Relaxed structures: Ga5BN4As2

In Ga5BN4As2, every As atom was replaced by P or Sb. Each began in the structure of Ga5BN4As2, and the atoms and the lattice relaxed within its symmetry.

Ga5BN4As2 (P3m1), relaxed in optB88-vdW (CP2K):
{"group": "P3m1", "cell": {"a": 3.369, "c": 17.214}, "sites": [["As", "1c", "2/3", "1/3", 0.3462], ["As", "1c", "2/3", "1/3", 0.7202], ["B", "1b", "1/3", "2/3", 0.2995], ["Ga", "1b", "1/3", "2/3", 0.0194], ["Ga", "1b", "1/3", "2/3", 0.6419], ["Ga", "1c", "2/3", "1/3", 0.1698], ["Ga", "1c", "2/3", "1/3", 0.4912], ["Ga", "1c", "2/3", "1/3", 0.8693], ["N", "1b", "1/3", "2/3", 0.2071], ["N", "1b", "1/3", "2/3", 0.5284], ["N", "1b", "1/3", "2/3", 0.9027], ["N", "1c", "2/3", "1/3", 0.0542]]}

Ga5BN4P2 (P3m1), relaxed in PBEsol (VASP):
{"group": "P3m1", "cell": {"a": 3.271, "c": 16.506}, "sites": [["B", "1b", "1/3", "2/3", 0.3056], ["Ga", "1b", "1/3", "2/3", 0.0157], ["Ga", "1b", "1/3", "2/3", 0.6477], ["Ga", "1c", "2/3", "1/3", 0.1711], ["Ga", "1c", "2/3", "1/3", 0.4923], ["Ga", "1c", "2/3", "1/3", 0.8603], ["N", "1b", "1/3", "2/3", 0.2094], ["N", "1b", "1/3", "2/3", 0.5308], ["N", "1b", "1/3", "2/3", 0.8971], ["N", "1c", "2/3", "1/3", 0.0527], ["P", "1c", "2/3", "1/3", 0.3492], ["P", "1c", "2/3", "1/3", 0.7179]]}

Ga5BN4P2 (P3m1), relaxed in optB88-vdW (CP2K):
{"group": "P3m1", "cell": {"a": 3.322, "c": 16.741}, "sites": [["B", "1b", "1/3", "2/3", 0.3063], ["Ga", "1b", "1/3", "2/3", 0.0156], ["Ga", "1b", "1/3", "2/3", 0.6479], ["Ga", "1c", "2/3", "1/3", 0.1716], ["Ga", "1c", "2/3", "1/3", 0.4918], ["Ga", "1c", "2/3", "1/3", 0.8594], ["N", "1b", "1/3", "2/3", 0.2107], ["N", "1b", "1/3", "2/3", 0.5308], ["N", "1b", "1/3", "2/3", 0.8968], ["N", "1c", "2/3", "1/3", 0.0531], ["P", "1c", "2/3", "1/3", 0.3491], ["P", "1c", "2/3", "1/3", 0.717]]}

Ga5BN4Sb2 (P3m1), unstable to distortion according to a learned potential, relaxed in PBEsol (VASP):
{"group": "P3m1", "cell": {"a": 3.232, "c": 19.859}, "sites": [["B", "1b", "1/3", "2/3", 0.2735], ["Ga", "1b", "1/3", "2/3", 0.0323], ["Ga", "1b", "1/3", "2/3", 0.6083], ["Ga", "1c", "2/3", "1/3", 0.1629], ["Ga", "1c", "2/3", "1/3", 0.4746], ["Ga", "1c", "2/3", "1/3", 0.9007], ["N", "1b", "1/3", "2/3", 0.1975], ["N", "1b", "1/3", "2/3", 0.4975], ["N", "1b", "1/3", "2/3", 0.936], ["N", "1c", "2/3", "1/3", 0.0665], ["Sb", "1c", "2/3", "1/3", 0.3339], ["Sb", "1c", "2/3", "1/3", 0.7661]]}

Ga5BN4Sb2 (P3m1), unstable to distortion according to a learned potential, relaxed in optB88-vdW (CP2K):
{"group": "P3m1", "cell": {"a": 3.299, "c": 20.402}, "sites": [["B", "1b", "1/3", "2/3", 0.2725], ["Ga", "1b", "1/3", "2/3", 0.0347], ["Ga", "1b", "1/3", "2/3", 0.6038], ["Ga", "1c", "2/3", "1/3", 0.1637], ["Ga", "1c", "2/3", "1/3", 0.4696], ["Ga", "1c", "2/3", "1/3", 0.9046], ["N", "1b", "1/3", "2/3", 0.198], ["N", "1b", "1/3", "2/3", 0.4934], ["N", "1b", "1/3", "2/3", 0.9394], ["N", "1c", "2/3", "1/3", 0.0683], ["Sb", "1c", "2/3", "1/3", 0.3302], ["Sb", "1c", "2/3", "1/3", 0.7719]]}

Ga5BN4P2 (P3m1), held on the lattice of Ga5BN4As2, relaxed in r2SCAN (VASP):
{"group": "P3m1", "cell": {"a": 3.332, "c": 16.827}, "sites": [["B", "1b", "1/3", "2/3", 0.3051], ["Ga", "1b", "1/3", "2/3", 0.0155], ["Ga", "1b", "1/3", "2/3", 0.6488], ["Ga", "1c", "2/3", "1/3", 0.1709], ["Ga", "1c", "2/3", "1/3", 0.493], ["Ga", "1c", "2/3", "1/3", 0.8599], ["N", "1b", "1/3", "2/3", 0.2096], ["N", "1b", "1/3", "2/3", 0.5317], ["N", "1b", "1/3", "2/3", 0.8972], ["N", "1c", "2/3", "1/3", 0.0529], ["P", "1c", "2/3", "1/3", 0.3489], ["P", "1c", "2/3", "1/3", 0.7164]]}

Ga5BN4P2 (P3m1), held on the lattice of Ga5BN4As2, relaxed in PBEsol (VASP):
{"group": "P3m1", "cell": {"a": 3.32, "c": 16.83}, "sites": [["B", "1b", "1/3", "2/3", 0.3049], ["Ga", "1b", "1/3", "2/3", 0.0159], ["Ga", "1b", "1/3", "2/3", 0.6478], ["Ga", "1c", "2/3", "1/3", 0.1711], ["Ga", "1c", "2/3", "1/3", 0.4925], ["Ga", "1c", "2/3", "1/3", 0.8606], ["N", "1b", "1/3", "2/3", 0.2098], ["N", "1b", "1/3", "2/3", 0.5312], ["N", "1b", "1/3", "2/3", 0.8976], ["N", "1c", "2/3", "1/3", 0.0532], ["P", "1c", "2/3", "1/3", 0.3485], ["P", "1c", "2/3", "1/3", 0.7169]]}

Ga5BN4P2 (P3m1), held on the lattice of Ga5BN4As2, relaxed in optB88-vdW (CP2K):
{"group": "P3m1", "cell": {"a": 3.376, "c": 17.118}, "sites": [["B", "1b", "1/3", "2/3", 0.3057], ["Ga", "1b", "1/3", "2/3", 0.0156], ["Ga", "1b", "1/3", "2/3", 0.6478], ["Ga", "1c", "2/3", "1/3", 0.1718], ["Ga", "1c", "2/3", "1/3", 0.4919], ["Ga", "1c", "2/3", "1/3", 0.8595], ["N", "1b", "1/3", "2/3", 0.2114], ["N", "1b", "1/3", "2/3", 0.5311], ["N", "1b", "1/3", "2/3", 0.8971], ["N", "1c", "2/3", "1/3", 0.0537], ["P", "1c", "2/3", "1/3", 0.3486], ["P", "1c", "2/3", "1/3", 0.7157]]}
